Relaxed structures: CuIn2O4

One point defect at a time was put into CuIn2O4: Cu vacancy; O interstitial; In interstitial. The perfect cell has 28 atoms. Its lattice was held, and the atoms relaxed.

A neutral Cu vacancy in CuIn2O4 (Fd-3m), 28-atom cell, spin-polarized, relaxed in PBE:
{"group": "P-4m2", "cell": {"a": 6.393, "c": 9.041}, "sites": [["Cu", "1d", 0, 0, 0.5], ["Cu", "2g", 0, 0.5, 0.7525], ["In", "4j", 0, 0.2522, 0.1263], ["In", "4k", 0.2491, 0.5, 0.377], ["O", "4j", 0, 0.2374, 0.8787], ["O", "4j", 0, 0.2528, 0.3811], ["O", "4k", 0.2207, 0.5, 0.1474], ["O", "4k", 0.2583, 0.5, 0.6184]]}

A neutral O interstitial in CuIn2O4 (Fd-3m), 28-atom cell, spin-polarized, relaxed in PBE:
29
Lattice="-4.5207 0 4.5207 -4.5207 0 -4.5207 0 -9.0414 0" pbc="T T T"
Cu -4.466 -4.462 -4.176
O -5.539 -7.964 -3.446
In -5.576 -1.12 -3.441
O -3.292 -5.766 -3.237
O -3.348 -3.278 -2.663
Cu -6.673 -6.776 -2.223
O -3.576 -3.582 -1.287
O -3.276 -7.92 -1.163
O -5.636 -1.199 -1.234
In -7.821 -1.011 -1.205
O -7.875 -7.878 -1.092
O -1.178 -5.64 -1.067
In -5.78 -3.4 -1.092
O -7.895 -3.232 -1.113
In -3.4 -5.8 -1.002
O -5.6 -5.58 -0.996
Cu -4.493 -9.038 0.005
O -5.461 -3.4 1.032
O -7.901 -0.928 0.98
In -7.835 -7.872 1.127
O -3.436 -5.535 1.125
O -3.279 -1.165 1.116
O -5.625 -7.796 1.218
O -1.306 -3.289 1.165
In -5.629 -5.586 1.255
In -3.402 -3.363 1.251
Cu -6.571 -1.966 2.076
In -5.565 -7.832 3.414
O -5.49 -0.983 3.369

A neutral In interstitial in CuIn2O4 (Fd-3m), 28-atom cell, spin-polarized, relaxed in PBE:
29
Lattice="-4.5207 0 4.5207 -4.5207 0 -4.5207 0 -9.0414 0" pbc="T T T"
O -3.558 -1.11 -3.499
In -3.418 -7.957 -3.365
In -3.492 -3.278 -3.405
O -5.678 -3.187 -3.29
Cu -6.804 -6.717 -2.215
O -1.344 -5.721 -1.327
O -3.39 -7.841 -1.211
O -3.54 -3.497 -1.153
O -5.746 -1.133 -1.166
In -1.202 -7.892 -1.131
In -3.475 -5.701 -1.087
O -5.635 -5.547 -1.064
In -5.693 -3.338 -1.133
O -7.839 -3.202 -1.115
O -1.072 -0.946 -0.949
Cu -4.584 -0.002 -0.009
O -5.685 -3.526 1.026
O -1.084 -7.867 1.075
In -5.602 -5.748 1.078
O -3.45 -5.491 1.082
In -3.334 -3.362 1.075
O -5.781 -7.877 1.192
O -7.806 -5.548 1.234
O -3.392 -1.216 1.174
In -1.236 -0.963 1.193
Cu -5.862 -2.254 2.347
In -3.39 -0.984 3.348
O -3.504 -7.886 3.487
Cu -4.55 -5.443 4.419
